Sr2Nd2Mn3O10 (I4/mmm)

The starting structure is that of Sr4Ti3O10 (I4/mmm), with the Sr on one of its sites replaced by Nd, and Ti replaced by Mn.

VASP relaxed the atoms and the lattice in PBE+U, with PBE PAW potentials (O, Mn_pv, Sr_sv, Nd_3), a 520 eV cutoff, Gaussian smearing of 0.05 eV, U = 3.9 eV on Mn d and 6×6×6 k-points along the computed cell's own vectors. r2SCAN was run once at that geometry, with no U, from the same starting spins. The spins are collinear and spin–orbit coupling is left out, so no moment has an orbital part. An atom's moment is the part within a sphere round it, so the atoms' moments needn't add up to the cell's. In a test, such moments on V to Ni lay typically 0.2 to 0.4 μB from measured ordered moments. In a test, a search of spin orders like the one below ended with antiparallel spins for three in four known antiferromagnets, and with parallel ones for seven in eight ferromagnets.

Computing times, on virtual CPUs of a shared server
Method | k-points | Work | Runs | Total CPU time
PBE+U (VASP) | 6×6×6 | 1 cell of 17 atoms, relaxed | 7 | 5 h
r2SCAN (VASP) | 6×6×6 | 1 cell of 17 atoms, fixed geometry | 1 | 52 min
A total includes any relaxation, mostly from another method's geometry, and further runs for band edges, spin states, other properties or references, whose cells and meshes can differ.

The 4f electrons of Nd are frozen in the core, as in Nd³⁺, so no computed moment includes theirs. By Hund's rules the free ion has 3.27 μB, from spin and orbit together, and a crystal's field can lower that. In a metal, r2SCAN tends to overstate moments. The PBE+U formation energy is against the pure elements, each relaxed by the same method but with no U on Mn. It includes the fitted corrections of Wang et al. (2021) that the Materials Project uses: −0.687 eV for each O and −1.668 eV for each Mn. In a test on known compounds, such values lay typically 0.05 eV per atom from measured enthalpies, and over 0.18 in one case of ten. It doesn't show whether the crystal is stable against other compounds.

The crystal is tetragonal, I4/mmm (No. 139), with a = 3.883 Å, c = 28.211 Å. These and the sites are of the conventional cell, and the computed one has 17 atoms.

Element | Site | Position | Spin moment in PBE+U, without the 4f electrons of Nd (μB) | Spin moment in r2SCAN, without the 4f electrons of Nd (μB)
O | 8g | 0, 1/2, 0.1334 | −0.04 | 0.02
O | 4e | 0, 0, 0.2097 | −0.01 | 0.04
O | 4c | 0, 1/2, 0 | −0.04 | 0.02
O | 4e | 0, 0, 0.0703 | −0.05 | −0.01
Mn | 2a | 0, 0, 0 | 3.76 | 3.58
Mn | 4e | 0, 0, 0.1397 | 3.62 | 3.42
Sr | 4e | 0, 0, 0.2975 | 0.00 | 0.00
Nd | 4e | 0, 0, 0.4292 | 0.02 | 0.02

Net spin moment of the 17-atom cell, without the 4f electrons of Nd: PBE+U gives 11.00 μB, r2SCAN gives 11.00 μB
Formation energy: PBE+U gives −2.827 eV/atom
Volume: PBE+U gives 12.51 Å³ per atom

In PBE+U the state given has parallel spins, and no gap or one of under 0.1 eV. Its spins started with sizes of 5 μB on Mn. The crystal was first relaxed from a start with parallel spins, and two other patterns of signs were then tried at that geometry. The first state is the one given. The nearest other had antiparallel spins that don't cancel, with a net moment of 3.89 μB for this cell, and lay 53 meV per atom of Mn above it. An order that wasn't tried may lie lower. The relaxation kept the symmetry of the atoms and their starting spins. Any distortions of under 0.02 Å were then averaged out.